Relaxed structures: Bi2Te3

The amount of Pb in Bi2Te3 was varied, by putting it in place of one Bi atom in cells of 35, 20 and 10 atoms. In each cell the atoms and the lattice relaxed.

Pb substituting for Bi in Bi2Te3 (R-3m), 7.14% Pb, relaxed in PBE+D3(BJ) (VASP):
{"group": "R3", "cell": {"a": 11.572, "c": 30.382}, "sites": [["Bi", "3a", 0, 0, 0.8291], ["Bi", "9b", 0.0467, 0.8092, 0.4953], ["Bi", "9b", 0.0494, 0.81, 0.6946], ["Bi", "9b", 0.1413, 0.4274, 0.028], ["Bi", "9b", 0.1425, 0.4286, 0.8288], ["Pb", "3a", 0, 0, 0.028], ["Te", "3a", 0, 0, 0.2195], ["Te", "3a", 0, 0, 0.4287], ["Te", "3a", 0, 0, 0.6377], ["Te", "9b", 0.0464, 0.8087, 0.3044], ["Te", "9b", 0.0477, 0.8095, 0.8863], ["Te", "9b", 0.0479, 0.8076, 0.0962], ["Te", "9b", 0.1393, 0.4243, 0.6369], ["Te", "9b", 0.1432, 0.4291, 0.4287], ["Te", "9b", 0.1436, 0.4282, 0.2197]]}

Pb substituting for Bi in Bi2Te3 (R-3m), 12.5% Pb, relaxed in PBE+D3(BJ) (VASP):
{"group": "R3m", "cell": {"a": 8.719, "c": 30.476}, "sites": [["Bi", "3a", 0, 0, 0.6008], ["Bi", "9b", 0.0001, 0.5, 0.5993], ["Bi", "9b", 0.1675, 0.3351, 0.7345], ["Pb", "3a", 0, 0, 0.4002], ["Te", "3a", 0, 0, 0.0001], ["Te", "3a", 0, 0, 0.2085], ["Te", "3a", 0, 0, 0.7916], ["Te", "9b", 0.004, 0.502, 0.7918], ["Te", "9b", 0.167, 0.334, 0.5417], ["Te", "9b", 0.1683, 0.3366, 0.3323]]}

Pb substituting for Bi in Bi2Te3 (R-3m), 25% Pb, relaxed in PBE+D3(BJ) (VASP) (doubtful):
10
Lattice="-2.1785 3.7732 0 2.1785 3.7732 0 -2.1785 1.2577 -20.2229" pbc="T T T"
Bi -2.178 3.773 -18.169
Te -2.178 6.289 -16.408
Te 0 5.031 -13.947
Pb -2.178 3.773 -12.203
Te 0 2.515 -10.037
Bi 0 5.031 -8.081
Te -2.178 3.773 -6.279
Te 0 2.515 -3.815
Bi 0 5.031 -2.054
Te -2.178 3.773 -0.01
